Computed properties of Ti2Mo4Co7 (R3m)

Ti2Mo4Co7 was built from Nb2Mo4Co7 (R3m; itself made from Mo6Co7 by substitution) by replacing Nb by Ti.

The geometry is from PBEsol (420 eV cutoff) under symmetry constraints. Values from the machine-learned potential MACE-MPA-0 follow a separate relaxation.

Computing times, on virtual CPUs of a shared Intel Xeon (Granite Rapids) server
Method | k-points | Work | Runs | Total CPU time
PBEsol | 8×8×8 | 3 cells of 13 atoms, relaxed | 23 | 3.5 h
r2SCAN | 8×8×8 | 3 cells of 13 atoms, relaxed | 14 | 5 h
MACE-MPA-0 | n/a | 3 cells of 13 atoms, relaxed, some with phonons and elastic constants | 209 | 4.8 min
This crystal was computed as one of a series. A total includes any relaxation, mostly from another method's geometry, and further runs for band edges, spin states, other properties or references, whose cells and meshes can differ.

The density of states is a broadened average over interpolated bands, and can be 20% or more from the value at the Fermi level itself. The properties listed below are for a state with no moment on Co.

The crystal is trigonal (R3m). Its primitive cell in extended XYZ format, in Å:
13
Lattice="2.3501 4.0706 0 -2.3501 4.0706 0 0 -2.7137 8.3521" pbc="T T T"
Co 1.175 4.749 1.915
Co 1.174 0.678 6.428
Co 0 5.427 8.337
Co -1.175 4.749 1.915
Co -1.174 0.678 6.428
Co 0 -1.355 6.428
Co 0 6.784 1.915
Ti 0 0 4.159
Ti 0 2.714 0.334
Mo 0 2.714 5.387
Mo 0 2.714 2.95
Mo 0 5.427 4.217
Mo 0 2.714 8.052

At 0 K, MACE-MPA-0 finds no imaginary vibration in a supercell of 52 atoms.

Property | Method and value
Formation energy (eV/atom) | PBEsol gives −0.187, MACE-MPA-0 gives −0.135
Volume per atom (Å³) | PBEsol gives 12.29, MACE-MPA-0 gives 12.74
Bulk modulus (GPa) | MACE-MPA-0 gives 202
Density of states within 0.4 eV of E_F (states/eV per atom) | PBEsol gives 1.25

It has no band gap in PBEsol, and the states at the Fermi level are mainly Co d and Mo d.